Relaxed structures: Mg2IrZnO6

Shear strain was applied to Mg2IrZnO6 between [11-20] and [0001]. The strain is the decrease of the right angle between them, in hundredths of a radian. Only the atoms relaxed in the strained cells.

Mg2IrZnO6 (R3), relaxed in PBEsol (VASP):
{"group": "R3", "cell": {"a": 5.139, "c": 13.712}, "sites": [["Ir", "3a", 0, 0, 0.3058], ["Mg", "3a", 0, 0, 0.5085], ["Mg", "3a", 0, 0, 0.9994], ["O", "9b", 0.0011, 0.7036, 0.3957], ["O", "9b", 0.0027, 0.3628, 0.5673], ["Zn", "3a", 0, 0, 0.7877]]}

Mg2IrZnO6 (R3), +1.5% shear strain between [11-20] and [0001], relaxed in r2SCAN (VASP):
10
Lattice="2.5313 -4.5634 -1.4812 -0.0342 -4.5827 2.9624 -2.5998 -4.602 -1.4812" pbc="T T T"
O 0.838 -7.788 -1.615
O -0.799 -5.448 -1.317
Mg -0.104 -13.736 0.001
Zn -0.067 -10.831 0.005
O -1.905 -7.821 0.016
Mg -0.058 -6.975 -0.001
O 1.494 -5.441 -0.001
Ir -0.03 -4.2 0
O -0.799 -5.442 1.323
O 0.868 -7.8 1.59

Mg2IrZnO6 (R3), +1.5% shear strain between [11-20] and [0001], relaxed in PBEsol (VASP):
10
Lattice="2.5353 -4.5515 -1.4836 -0.0343 -4.5707 2.9671 -2.6039 -4.59 -1.4836" pbc="T T T"
O 0.849 -7.764 -1.623
O -0.794 -5.431 -1.32
Mg -0.104 -13.704 0.001
Zn -0.067 -10.8 0.004
O -1.918 -7.797 0.009
Mg -0.059 -6.973 -0.001
O 1.494 -5.423 0.004
Ir -0.031 -4.193 0
O -0.804 -5.424 1.32
O 0.868 -7.776 1.604

Mg2IrZnO6 (R3), +3% shear strain between [11-20] and [0001], relaxed in r2SCAN (VASP):
10
Lattice="2.4971 -4.544 -1.4812 -0.0684 -4.5827 2.9624 -2.634 -4.6213 -1.4812" pbc="T T T"
O 0.769 -7.775 -1.624
O -0.834 -5.453 -1.312
Mg -0.208 -13.734 0.002
Zn -0.135 -10.825 0.009
O -1.965 -7.84 0.013
Mg -0.117 -6.977 -0.001
O 1.462 -5.437 -0.003
Ir -0.061 -4.201 0.001
O -0.836 -5.441 1.324
O 0.796 -7.799 1.591

Mg2IrZnO6 (R3), +3% shear strain between [11-20] and [0001], relaxed in PBEsol (VASP):
10
Lattice="2.5011 -4.5322 -1.4836 -0.0686 -4.5707 2.9671 -2.6382 -4.6093 -1.4836" pbc="T T T"
O 0.781 -7.75 -1.631
O -0.829 -5.436 -1.315
Mg -0.208 -13.702 0.003
Zn -0.134 -10.796 0.008
O -1.978 -7.816 0.007
Mg -0.118 -6.974 -0.001
O 1.462 -5.421 0.003
Ir -0.061 -4.194 0.001
O -0.84 -5.423 1.32
O 0.796 -7.774 1.606

Mg2IrZnO6 (R3), +4.5% shear strain between [11-20] and [0001], relaxed in r2SCAN (VASP):
10
Lattice="2.4629 -4.5247 -1.4812 -0.1027 -4.5827 2.9624 -2.6682 -4.6406 -1.4812" pbc="T T T"
O 0.701 -7.761 -1.631
O -0.869 -5.458 -1.308
Mg -0.311 -13.732 0.003
Zn -0.202 -10.82 0.014
O -2.024 -7.859 0.01
Mg -0.177 -6.979 -0.002
O 1.431 -5.433 -0.004
Ir -0.091 -4.202 0.002
O -0.872 -5.44 1.325
O 0.724 -7.798 1.592

Mg2IrZnO6 (R3), +4.5% shear strain between [11-20] and [0001], relaxed in PBEsol (VASP):
10
Lattice="2.4668 -4.5129 -1.4836 -0.1028 -4.5707 2.9671 -2.6725 -4.6286 -1.4836" pbc="T T T"
Mg -0.209 -9.129 -2.963
O 0.712 -7.736 -1.639
O -0.864 -5.441 -1.311
Zn -0.2 -10.789 0.012
O -2.037 -7.836 0.004
Mg -0.178 -6.977 -0.002
O 1.43 -5.417 0.002
Ir -0.092 -4.195 0.001
O -0.876 -5.421 1.322
O 0.724 -7.773 1.607
